Crystal record: W2Ti2S5Se3 (P3m1)

W2Ti2S5Se3 was modelled from W2Sn2S5Se3 (P3m1; itself made from SnS2 by substitution) by replacing Sn by Ti.

VASP relaxed the cell in r2SCAN+rVV10, with PBE PAW potentials (S, Ti_sv, Se, W_sv), a 450 eV cutoff, Gaussian smearing of 0.1 eV. That geometry also served for the hybrid HSE06 (VASP). A copy was also relaxed with rev-vdW-DF2 (VASP).

Computing times, on virtual CPUs of a shared Intel Xeon server
Method | k-points | One run
r2SCAN+rVV10 (VASP) | 11×11×2 | 5 min on 16 CPUs
rev-vdW-DF2 (VASP) | 11×11×2 | 2.7 min on 12 CPUs
HSE06 (VASP) | 10×10×2 | 48 min on 16 CPUs
One run is the wall time to compute the 12-atom cell from scratch, at fixed geometry with those k-points, plus any analysis of its bands, orbitals and charges, which differs between methods. HSE06 (VASP) takes its exact exchange from every second k-point along each axis.

A machine-learned potential finds that this structure, once disturbed, distorts and gains at least 74 meV per atom. The formation energy's elemental references include the S8 molecule. HSE06 tends to make a metal's bands too wide and its moments too large, so a GGA is often nearer to measurement. The density of states is a broadened average over interpolated bands, and can be 20% or more from the value at the Fermi level itself.

Method | Formation energy (eV/atom) | Volume per atom (Å³) | Density of states within 0.4 eV of E_F (states/eV per atom)
r2SCAN+rVV10 | −0.992 | 19.71 | 0.36
HSE06 | n/a | n/a | 0.24
rev-vdW-DF2 | −0.930 | 19.29 | 0.40

It has no band gap in r2SCAN+rVV10, and the states at the Fermi level are mainly W d and Ti d. It has none in HSE06 either.

The crystal is trigonal (P3m1). Its primitive cell in extended XYZ format, in Å:
12
Lattice="3.3595 0 0 -1.6798 2.9094 0 0 0 24.1934" pbc="T T T"
S 1.68 0.97 8.95
S 0 1.94 3.046
S 0 0 5.999
S 1.68 0.97 21.126
S 0 0 18.261
Se 0 0 0.019
Se 0 1.94 15.25
Se 0 0 11.939
Ti 1.68 0.97 1.653
Ti 0 1.94 19.706
W 0 1.94 7.472
W 1.68 0.97 13.594